Relaxed structures: Ba3Ti2SnO9

Hydrostatic pressure was applied to Ba3Ti2SnO9. The atoms and the lattice relaxed at each pressure.

Ba3Ti2SnO9 (Cmmm), unstable to distortion according to a learned potential, relaxed in LAK (VASP):
{"group": "Cmmm", "cell": {"a": 5.765, "b": 17.289, "c": 4.085}, "sites": [["Ba", "2c", 0, 0.5, 0.5], ["Ba", "4j", 0, 0.1692, 0.5], ["O", "2d", 0, 0, 0.5], ["O", "4e", 0.25, 0.25, 0], ["O", "4j", 0, 0.3317, 0.5], ["O", "8p", 0.2437, 0.4143, 0], ["Sn", "2a", 0, 0, 0], ["Ti", "4i", 0, 0.3326, 0]]}

Ba3Ti2SnO9 (Cmmm), unstable to distortion according to a learned potential, relaxed in PBEsol+U (SIESTA):
{"group": "Cmmm", "cell": {"a": 5.718, "b": 17.156, "c": 4.059}, "sites": [["Ba", "2c", 0, 0.5, 0.5], ["Ba", "4j", 0, 0.1687, 0.5], ["O", "2d", 0, 0, 0.5], ["O", "4e", 0.25, 0.25, 0], ["O", "4j", 0, 0.3307, 0.5], ["O", "8p", 0.2419, 0.4135, 0], ["Sn", "2a", 0, 0, 0], ["Ti", "4i", 0, 0.3316, 0]]}

Ba3Ti2SnO9 (Cmmm), at 2.5 GPa, relaxed in r2SCAN (VASP):
{"group": "Cmmm", "cell": {"a": 5.687, "b": 17.063, "c": 4.034}, "sites": [["Ba", "2c", 0, 0.5, 0.5], ["Ba", "4j", 0, 0.1693, 0.5], ["O", "2d", 0, 0, 0.5], ["O", "4e", 0.25, 0.25, 0], ["O", "4j", 0, 0.3314, 0.5], ["O", "8p", 0.2429, 0.414, 0], ["Sn", "2a", 0, 0, 0], ["Ti", "4i", 0, 0.3324, 0]]}

Ba3Ti2SnO9 (Cmmm), at 2.5 GPa, relaxed in PBE (Quantum ESPRESSO):
{"group": "Cmmm", "cell": {"a": 5.731, "b": 17.193, "c": 4.068}, "sites": [["Ba", "2c", 0, 0.5, 0.5], ["Ba", "4j", 0, 0.1695, 0.5], ["O", "2d", 0, 0, 0.5], ["O", "4e", 0.25, 0.25, 0], ["O", "4j", 0, 0.3311, 0.5], ["O", "8p", 0.2422, 0.4137, 0], ["Sn", "2a", 0, 0, 0], ["Ti", "4i", 0, 0.3322, 0]]}

Ba3Ti2SnO9 (Cmmm), at 2.5 GPa, relaxed in PBEsol+U (SIESTA):
{"group": "Cmmm", "cell": {"a": 5.69, "b": 17.074, "c": 4.039}, "sites": [["Ba", "2c", 0, 0.5, 0.5], ["Ba", "4j", 0, 0.1686, 0.5], ["O", "2d", 0, 0, 0.5], ["O", "4e", 0.25, 0.25, 0], ["O", "4j", 0, 0.3308, 0.5], ["O", "8p", 0.242, 0.4135, 0], ["Sn", "2a", 0, 0, 0], ["Ti", "4i", 0, 0.3316, 0]]}

Ba3Ti2SnO9 (Cmmm), at 5 GPa, relaxed in r2SCAN (VASP):
{"group": "Cmmm", "cell": {"a": 5.662, "b": 16.988, "c": 4.016}, "sites": [["Ba", "2c", 0, 0.5, 0.5], ["Ba", "4j", 0, 0.1692, 0.5], ["O", "2d", 0, 0, 0.5], ["O", "4e", 0.25, 0.25, 0], ["O", "4j", 0, 0.3314, 0.5], ["O", "8p", 0.2429, 0.4139, 0], ["Sn", "2a", 0, 0, 0], ["Ti", "4i", 0, 0.3323, 0]]}

Ba3Ti2SnO9 (Cmmm), at 5 GPa, relaxed in PBE (Quantum ESPRESSO):
{"group": "Cmmm", "cell": {"a": 5.703, "b": 17.11, "c": 4.048}, "sites": [["Ba", "2c", 0, 0.5, 0.5], ["Ba", "4j", 0, 0.1694, 0.5], ["O", "2d", 0, 0, 0.5], ["O", "4e", 0.25, 0.25, 0], ["O", "4j", 0, 0.3312, 0.5], ["O", "8p", 0.2422, 0.4137, 0], ["Sn", "2a", 0, 0, 0], ["Ti", "4i", 0, 0.3322, 0]]}

Ba3Ti2SnO9 (Cmmm), at 5 GPa, relaxed in PBEsol+U (SIESTA):
{"group": "Cmmm", "cell": {"a": 5.665, "b": 16.997, "c": 4.02}, "sites": [["Ba", "2c", 0, 0.5, 0.5], ["Ba", "4j", 0, 0.1685, 0.5], ["O", "2d", 0, 0, 0.5], ["O", "4e", 0.25, 0.25, 0], ["O", "4j", 0, 0.3309, 0.5], ["O", "8p", 0.242, 0.4135, 0], ["Sn", "2a", 0, 0, 0], ["Ti", "4i", 0, 0.3316, 0]]}

Ba3Ti2SnO9 (Cmmm), at 10 GPa, relaxed in r2SCAN (VASP):
{"group": "Cmmm", "cell": {"a": 5.617, "b": 16.851, "c": 3.983}, "sites": [["Ba", "2c", 0, 0.5, 0.5], ["Ba", "4j", 0, 0.1691, 0.5], ["O", "2d", 0, 0, 0.5], ["O", "4e", 0.25, 0.25, 0], ["O", "4j", 0, 0.3315, 0.5], ["O", "8p", 0.2429, 0.4139, 0], ["Sn", "2a", 0, 0, 0], ["Ti", "4i", 0, 0.3323, 0]]}

Ba3Ti2SnO9 (Cmmm), at 10 GPa, relaxed in PBE (Quantum ESPRESSO):
{"group": "Cmmm", "cell": {"a": 5.653, "b": 16.96, "c": 4.011}, "sites": [["Ba", "2c", 0, 0.5, 0.5], ["Ba", "4j", 0, 0.1692, 0.5], ["O", "2d", 0, 0, 0.5], ["O", "4e", 0.25, 0.25, 0], ["O", "4j", 0, 0.3312, 0.5], ["O", "8p", 0.2424, 0.4137, 0], ["Sn", "2a", 0, 0, 0], ["Ti", "4i", 0, 0.3321, 0]]}

Ba3Ti2SnO9 (Cmmm), at 10 GPa, relaxed in LAK (VASP):
{"group": "Cmmm", "cell": {"a": 5.666, "b": 16.996, "c": 4.012}, "sites": [["Ba", "2c", 0, 0.5, 0.5], ["Ba", "4j", 0, 0.1691, 0.5], ["O", "2d", 0, 0, 0.5], ["O", "4e", 0.25, 0.25, 0], ["O", "4j", 0, 0.3318, 0.5], ["O", "8p", 0.2438, 0.4143, 0], ["Sn", "2a", 0, 0, 0], ["Ti", "4i", 0, 0.3327, 0]]}

Ba3Ti2SnO9 (Cmmm), at 10 GPa, relaxed in PBEsol+U (SIESTA):
{"group": "Cmmm", "cell": {"a": 5.619, "b": 16.858, "c": 3.986}, "sites": [["Ba", "2c", 0, 0.5, 0.5], ["Ba", "4j", 0, 0.1684, 0.5], ["O", "2d", 0, 0, 0.5], ["O", "4e", 0.25, 0.25, 0], ["O", "4j", 0, 0.331, 0.5], ["O", "8p", 0.2421, 0.4135, 0], ["Sn", "2a", 0, 0, 0], ["Ti", "4i", 0, 0.3316, 0]]}
